Relaxed structures: PbGeO3

Films of PbGeO3 with (001) faces were cut to different thicknesses. Each has the bulk's composition, and bare surfaces. Indices refer to the conventional cell of the ordered crystal (C2/m). The in-plane lattice was held at the bulk's, and all atoms relaxed.

The (001) surface of PbGeO3 (C2/m), 6.7 Å film, relaxed in PBEsol (VASP):
10
Lattice="3.0404 0 0 -1.5202 6.7522 0 0 0 17.3632" pbc="T T F"
O 1.52 5.436 6.535
Pb 0 2.285 6.666
O 1.52 0.877 7.433
Ge 0 5.757 7.555
O 0 3.955 8.341
O 1.52 5.958 9.022
Ge 1.52 4.156 9.808
O 1.52 2.284 9.93
Pb 0 0.876 10.698
O 0 4.478 10.828

The (001) surface of PbGeO3 (C2/m), 13.4 Å film, relaxed in PBEsol (VASP):
20
Lattice="3.0404 0 0 -1.5202 6.7522 0 0 0 24.0672" pbc="T T F"
O 1.52 5.491 6.512
Pb 0 2.332 6.667
O 1.52 0.945 7.46
Ge 0 5.819 7.553
O 0 3.984 8.364
O 1.52 5.977 8.971
Ge 1.52 4.261 9.754
O 1.52 2.455 10.06
Pb 0 1.052 10.822
O 0 4.627 10.837
O 0 1.696 13.23
Pb 0 5.271 13.245
O 1.52 3.868 14.007
Ge 1.52 2.061 14.313
O 1.52 0.345 15.096
O 0 2.339 15.703
Ge 0 0.503 16.514
O 1.52 5.378 16.608
Pb 0 3.991 17.401
O 1.52 0.831 17.555

The (001) surface of PbGeO3 (C2/m), 20.1 Å film, relaxed in PBEsol (VASP):
30
Lattice="3.0404 0 0 -1.5202 6.7522 0 0 0 30.7713" pbc="T T F"
O 1.52 5.625 6.475
Pb 0 2.461 6.636
O 1.52 1.077 7.435
Ge 0 5.949 7.518
O 0 4.111 8.332
O 1.52 6.103 8.932
Ge 1.52 4.391 9.721
O 1.52 2.594 10.05
Pb 0 1.169 10.784
O 0 4.77 10.804
O 0 1.702 13.207
Pb 0 5.325 13.222
O 1.52 3.91 13.962
Ge 1.52 2.106 14.301
O 1.52 0.372 15.136
O 0 2.36 15.635
Ge 0 0.626 16.47
O 1.52 5.573 16.809
Pb 0 4.158 17.549
O 1.52 1.029 17.564
Pb 1.52 1.562 19.987
O 0 4.714 19.967
O 0 0.138 20.721
Ge 1.52 5.092 21.05
O 1.52 3.381 21.839
O 0 5.373 22.439
O 0 1.655 23.336
Ge 0 3.534 23.254
Pb 1.52 0.27 24.136
O 1.52 3.859 24.297
